Computed properties of In2Ga2BSb5 (Cm)

In2Ga2BSb5 was derived from In2Ga2BP5 (Cm; itself made from GaP by substitution) by replacing P by Sb.

Method
VASP relaxed the cell in r2SCAN, with PBE PAW potentials (B, Ga_d, In_d, Sb), a 520 eV cutoff, Gaussian smearing of 0.02 eV. That geometry also served for the hybrid HSE06 (VASP). A copy was also relaxed with PBEsol (VASP).

Computing times, on virtual CPUs of a shared Intel Xeon server
Method | k-points | One run
r2SCAN (VASP) | 6×5×6 | 4.1 min on 8 CPUs
PBEsol (VASP) | 6×5×6 | 6.3 min on 2 CPUs
HLE17 (VASP) | 6×5×6 | 6.2 min on 4 CPUs
LAK (VASP) | 6×5×6 | 17 min on 4 CPUs
HSE12s (VASP) | 3×3×3 | 9.9 min on 16 CPUs
HSE06 (VASP) | 3×3×3 | 8 min on 16 CPUs
One run is the wall time to compute the 10-atom cell from scratch, at fixed geometry with those k-points, plus any analysis of its bands, orbitals and charges, which differs between methods.

Spin-orbit coupling is left out of the properties listed below, though the crystal holds Sb.

Structure
The crystal is monoclinic (Cm). Its primitive cell in POSCAR format:
In2Ga2BSb5
1.0
0 0 -4.3095
0.0073 -6.1391 0
-10.8753 -3.0746 2.1547
B Sb Ga In
1 5 2 2
Direct
0.6058 0.3798 0.2116
0.5173 0.264 0.0347
0.1057 0.5822 0.2114
0.6891 0.0643 0.3782
0.2941 0.4615 0.5882
0.8937 0.8924 0.7875
0.1929 0.803 0.3858
0.7892 0.2172 0.5783
0.0087 0.9854 0.0174
0.4034 0.6003 0.8069

In has 4 Sb at 2.77 to 2.83 Å; Ga has 4 Sb at 2.64 to 2.68 Å; B has 4 Sb at 2.30 to 2.49 Å.

Properties
Property | Method and value
Band gap (eV) | r2SCAN gives 0.00, HSE06 gives 0.28, PBEsol gives 0.00
Formation energy (eV/atom) | r2SCAN gives −0.025, PBEsol gives 0.088
Volume per atom (Å³) | r2SCAN gives 28.78, PBEsol gives 28.29

It has no band gap in r2SCAN.

Stability
At 0 K, the machine-learned potential PET-MAD-S 1.6 finds no imaginary vibration in a supercell of 80 atoms.